Relaxed structures: Fe7Ga

Biaxial strain was applied to Fe7Ga in the (110) plane. Positive strain is tensile. Indices refer to the conventional cell of the ordered crystal (I4/mmm). On the cubic axes of the simpler crystal in which Fe and Ga aren't told apart, (110) is of the type {100}. The atoms and the rest of the lattice relaxed, so that the only stress is the imposed one.

Fe7Ga (I4/mmm), spin-polarized, relaxed in r2SCAN+rVV10:
{"group": "I4/mmm", "cell": {"a": 4.051, "c": 11.463}, "sites": [["Fe", "2a", 0, 0, 0], ["Fe", "4e", 0, 0, 0.2512], ["Fe", "8g", 0, 0.5, 0.1281], ["Ga", "2b", 0, 0, 0.5]]}

Fe7Ga (I4/mmm), spin-polarized, relaxed in HSE06:
{"group": "I4/mmm", "cell": {"a": 4.108, "c": 11.984}, "sites": [["Fe", "2a", 0, 0, 0], ["Fe", "4e", 0, 0, 0.247], ["Fe", "8g", 0, 0.5, 0.1268], ["Ga", "2b", 0, 0, 0.5]]}

Fe7Ga (I4/mmm), -1.5% biaxial strain in the (110) plane, spin-polarized, relaxed in r2SCAN:
{"group": "Fmmm", "cell": {"a": 5.662, "b": 5.88, "c": 11.341}, "sites": [["Fe", "4a", 0, 0, 0], ["Fe", "8i", 0, 0, 0.2512], ["Fe", "16j", 0.25, 0.25, 0.1279], ["Ga", "4b", 0, 0, 0.5]]}

Fe7Ga (I4/mmm), -1.5% biaxial strain in the (110) plane, spin-polarized, relaxed in PBEsol:
{"group": "Fmmm", "cell": {"a": 5.555, "b": 5.752, "c": 11.135}, "sites": [["Fe", "4a", 0, 0, 0], ["Fe", "8i", 0, 0, 0.2511], ["Fe", "16j", 0.25, 0.25, 0.1292], ["Ga", "4b", 0, 0, 0.5]]}

Fe7Ga (I4/mmm), -1.5% biaxial strain in the (110) plane, spin-polarized, relaxed in r2SCAN+rVV10:
{"group": "Fmmm", "cell": {"a": 5.643, "b": 5.86, "c": 11.291}, "sites": [["Fe", "4a", 0, 0, 0], ["Fe", "8i", 0, 0, 0.2512], ["Fe", "16j", 0.25, 0.25, 0.1279], ["Ga", "4b", 0, 0, 0.5]]}

Fe7Ga (I4/mmm), -1.5% biaxial strain in the (110) plane, spin-polarized, relaxed in HSE06:
{"group": "Fmmm", "cell": {"a": 5.722, "b": 6.023, "c": 11.806}, "sites": [["Fe", "4a", 0, 0, 0], ["Fe", "8i", 0, 0, 0.2456], ["Fe", "16j", 0.25, 0.25, 0.1266], ["Ga", "4b", 0, 0, 0.5]]}

Fe7Ga (I4/mmm), +1.5% biaxial strain in the (110) plane, spin-polarized, relaxed in r2SCAN:
{"group": "Fmmm", "cell": {"a": 5.629, "b": 5.834, "c": 11.686}, "sites": [["Fe", "4a", 0, 0, 0], ["Fe", "8i", 0, 0, 0.2507], ["Fe", "16j", 0.25, 0.25, 0.1281], ["Ga", "4b", 0, 0, 0.5]]}

Fe7Ga (I4/mmm), +1.5% biaxial strain in the (110) plane, spin-polarized, relaxed in PBEsol:
{"group": "Fmmm", "cell": {"a": 5.543, "b": 5.724, "c": 11.474}, "sites": [["Fe", "4a", 0, 0, 0], ["Fe", "8i", 0, 0, 0.2508], ["Fe", "16j", 0.25, 0.25, 0.1295], ["Ga", "4b", 0, 0, 0.5]]}

Fe7Ga (I4/mmm), +1.5% biaxial strain in the (110) plane, spin-polarized, relaxed in r2SCAN+rVV10:
{"group": "Fmmm", "cell": {"a": 5.613, "b": 5.815, "c": 11.635}, "sites": [["Fe", "4a", 0, 0, 0], ["Fe", "8i", 0, 0, 0.2507], ["Fe", "16j", 0.25, 0.25, 0.1281], ["Ga", "4b", 0, 0, 0.5]]}

Fe7Ga (I4/mmm), +1.5% biaxial strain in the (110) plane, spin-polarized, relaxed in HSE06:
{"group": "Fmmm", "cell": {"a": 5.639, "b": 5.897, "c": 12.166}, "sites": [["Fe", "4a", 0, 0, 0], ["Fe", "8i", 0, 0, 0.2463], ["Fe", "16j", 0.25, 0.25, 0.1265], ["Ga", "4b", 0, 0, 0.5]]}

Fe7Ga (I4/mmm), +3% biaxial strain in the (110) plane, spin-polarized, relaxed in r2SCAN:
{"group": "Fmmm", "cell": {"a": 5.531, "b": 5.92, "c": 11.859}, "sites": [["Fe", "4a", 0, 0, 0], ["Fe", "8i", 0, 0, 0.25], ["Fe", "16j", 0.25, 0.25, 0.128], ["Ga", "4b", 0, 0, 0.5]]}

Fe7Ga (I4/mmm), +3% biaxial strain in the (110) plane, spin-polarized, relaxed in PBEsol:
{"group": "Fmmm", "cell": {"a": 5.459, "b": 5.809, "c": 11.643}, "sites": [["Fe", "4a", 0, 0, 0], ["Fe", "8i", 0, 0, 0.2506], ["Fe", "16j", 0.25, 0.25, 0.1296], ["Ga", "4b", 0, 0, 0.5]]}

Fe7Ga (I4/mmm), +3% biaxial strain in the (110) plane, spin-polarized, relaxed in r2SCAN+rVV10:
{"group": "Fmmm", "cell": {"a": 5.515, "b": 5.901, "c": 11.807}, "sites": [["Fe", "4a", 0, 0, 0], ["Fe", "8i", 0, 0, 0.2501], ["Fe", "16j", 0.25, 0.25, 0.128], ["Ga", "4b", 0, 0, 0.5]]}

Fe7Ga (I4/mmm), +3% biaxial strain in the (110) plane, spin-polarized, relaxed in HSE06:
{"group": "Fmmm", "cell": {"a": 5.544, "b": 5.984, "c": 12.345}, "sites": [["Fe", "4a", 0, 0, 0], ["Fe", "8i", 0, 0, 0.246], ["Fe", "16j", 0.25, 0.25, 0.1266], ["Ga", "4b", 0, 0, 0.5]]}

Fe7Ga (I4/mmm), +3% biaxial strain in the (110) plane, other dimensions held, spin-polarized, relaxed in r2SCAN:
{"group": "Fmmm", "cell": {"a": 5.748, "b": 5.92, "c": 11.859}, "sites": [["Fe", "4a", 0, 0, 0], ["Fe", "8i", 0, 0, 0.2502], ["Fe", "16j", 0.25, 0.25, 0.1282], ["Ga", "4b", 0, 0, 0.5]]}

Fe7Ga (I4/mmm), +3% biaxial strain in the (110) plane, other dimensions held, spin-polarized, relaxed in PBEsol:
{"group": "Fmmm", "cell": {"a": 5.64, "b": 5.809, "c": 11.643}, "sites": [["Fe", "4a", 0, 0, 0], ["Fe", "8i", 0, 0, 0.2509], ["Fe", "16j", 0.25, 0.25, 0.1295], ["Ga", "4b", 0, 0, 0.5]]}

Fe7Ga (I4/mmm), +3% biaxial strain in the (110) plane, other dimensions held, spin-polarized, relaxed in r2SCAN+rVV10:
{"group": "Fmmm", "cell": {"a": 5.729, "b": 5.901, "c": 11.807}, "sites": [["Fe", "4a", 0, 0, 0], ["Fe", "8i", 0, 0, 0.2503], ["Fe", "16j", 0.25, 0.25, 0.1282], ["Ga", "4b", 0, 0, 0.5]]}

Fe7Ga (I4/mmm), +3% biaxial strain in the (110) plane, other dimensions held, spin-polarized, relaxed in HSE06:
{"group": "Fmmm", "cell": {"a": 5.81, "b": 5.984, "c": 12.345}, "sites": [["Fe", "4a", 0, 0, 0], ["Fe", "8i", 0, 0, 0.2441], ["Fe", "16j", 0.25, 0.25, 0.1265], ["Ga", "4b", 0, 0, 0.5]]}
